Relaxed structures: PbGeSSe

Films of PbGeSSe were cut with (010), (100) or (110) faces. Each has the bulk's composition, and bare surfaces. Indices refer to the conventional cell of the ordered crystal (Pmn21). On the tetragonal axes of the simpler crystal in which Ge and Se aren't told apart, (010) is of the type {001}, (100) is of the type {100} and (110) is of the type {101}. The in-plane lattice was held at the bulk's, and all atoms relaxed.

The (010) surface of PbGeSSe (Pmn21), 11.5 Å film, relaxed in PBEsol (GPAW):
8
Lattice="4.1103 0 0 0 4.0244 0 0 0 21.5972" pbc="T T F"
Pb 1.089 0 6.541
S 3.053 2.012 6.755
Ge 3.19 2.012 9.216
Se 0.889 0 9.354
Se 2.944 2.012 12.243
Ge 1.135 0 12.381
S 0.998 0 14.842
Pb 3.144 2.012 15.056

The (100) surface of PbGeSSe (Pmn21), 8.0 Å film, relaxed in PBEsol (GPAW):
16
Lattice="11.5487 0 0 0 4.1103 0 0 0 19.0366" pbc="T T F"
Pb 10.674 3.083 6.371
Ge 4.587 3.083 6.611
Se 7.821 3.083 6.766
S 2.225 3.083 6.958
S 10.803 1.028 8.104
Se 5.036 1.028 8.191
Ge 7.593 1.028 8.353
Pb 1.942 1.028 8.779
Pb 9.607 3.083 10.257
Ge 3.955 3.083 10.684
Se 6.512 3.083 10.846
S 0.746 3.083 10.933
S 9.324 1.028 12.079
Se 3.728 1.028 12.27
Ge 6.962 1.028 12.425
Pb 0.875 1.028 12.666

The (110) surface of PbGeSSe (Pmn21), 7.6 Å film, relaxed in PBEsol (GPAW):
16
Lattice="4.1103 0 0 0 12.2298 0 0 0 19.6716" pbc="T T F"
Pb 3.083 1.356 6.4
Se 1.028 8.475 6.808
Ge 1.028 6.008 7.363
S 1.028 2.459 7.733
S 3.083 11.423 8.018
Ge 3.083 8.936 8.363
Se 3.083 6.101 9.008
Pb 1.028 12.219 9.71
Pb 3.083 3.322 9.961
Se 1.028 9.439 10.664
Ge 1.028 6.605 11.309
S 1.028 4.118 11.653
S 3.083 0.852 11.939
Ge 3.083 9.532 12.309
Se 3.083 7.066 12.864
Pb 1.028 1.955 13.271
